Relaxed structures: CaCuF4

One point defect at a time was put into CaCuF4: Cu vacancy; Ca-on-Cu antisite; H interstitial. The perfect cell has 24 atoms. Its lattice was held, and the atoms relaxed.

CaCuF4 (I4/mcm), spin-polarized, relaxed in PBE (GPAW):
{"group": "I4/mcm", "cell": {"a": 5.496, "c": 10.447}, "sites": [["Ca", "4a", 0, 0, 0.25], ["Cu", "4d", 0, 0.5, 0], ["F", "16l", 0.1783, 0.3217, 0.3712]]}

A neutral Cu vacancy in CaCuF4 (I4/mcm), 24-atom cell, spin-polarized, relaxed in PBE (GPAW):
{"group": "Cmmm", "cell": {"a": 7.772, "b": 10.447, "c": 7.772}, "sites": [["Ca", "8m", 0.25, 0.25, 0.255], ["Cu", "2a", 0, 0, 0], ["Cu", "2b", 0, 0.5, 0], ["Cu", "2d", 0, 0, 0.5], ["F", "8n", 0, 0.1218, 0.1688], ["F", "8n", 0, 0.3457, 0.3014], ["F", "8p", 0.1791, 0.3767, 0], ["F", "8q", 0.1694, 0.1238, 0.5]]}

A neutral Ca-on-Cu antisite in CaCuF4 (I4/mcm), 24-atom cell, spin-polarized, relaxed in PBE (GPAW):
{"group": "Amm2", "cell": {"a": 7.772, "b": 10.447, "c": 7.772}, "sites": [["Ca", "2a", 0, 0, 0.798], ["Ca", "8f", 0.2577, 0.2452, 0.5017], ["Cu", "2a", 0, 0, 0.2544], ["Cu", "2b", 0.5, 0, 0.2459], ["Cu", "2b", 0.5, 0, 0.7537], ["F", "4d", 0, 0.1235, 0.0637], ["F", "4d", 0, 0.1263, 0.4356], ["F", "4e", 0.5, 0.1253, 0.57], ["F", "4e", 0.5, 0.1274, 0.9345], ["F", "8f", 0.1989, 0.1414, 0.7537], ["F", "8f", 0.3193, 0.1253, 0.2488]]}

A neutral H interstitial in CaCuF4 (I4/mcm), 24-atom cell, spin-polarized, relaxed in PBE (GPAW):
25
Lattice="-2.7479 2.7479 -5.2237 2.7479 -2.7479 -5.2237 -5.4958 -5.4958 0" pbc="T T T"
F -1.047 -1.734 -9.282
F -4.518 -3.761 -9.092
Ca -5.452 -5.514 -7.903
Ca -2.783 -2.761 -7.822
F -1.671 -1.044 -6.721
F -3.774 -4.525 -6.568
F -4.514 -1.758 -6.627
F 0.985 -1.751 -6.564
F -6.511 -3.845 -6.481
F -1.02 -3.725 -6.541
Cu -2.775 -5.495 -5.202
Cu -5.415 -2.696 -5.202
Cu -0.089 -2.669 -5.202
Cu -1.698 0.169 -5.202
H -3.856 0.991 -5.202
F -6.511 -3.845 -3.923
F -1.02 -3.725 -3.863
F -3.774 -4.525 -3.835
F -4.514 -1.758 -3.777
F 0.985 -1.751 -3.84
F -1.671 -1.044 -3.683
Ca -2.783 -2.761 -2.582
Ca -5.452 -5.514 -2.501
F -4.518 -3.761 -1.312
F -1.047 -1.734 -1.122
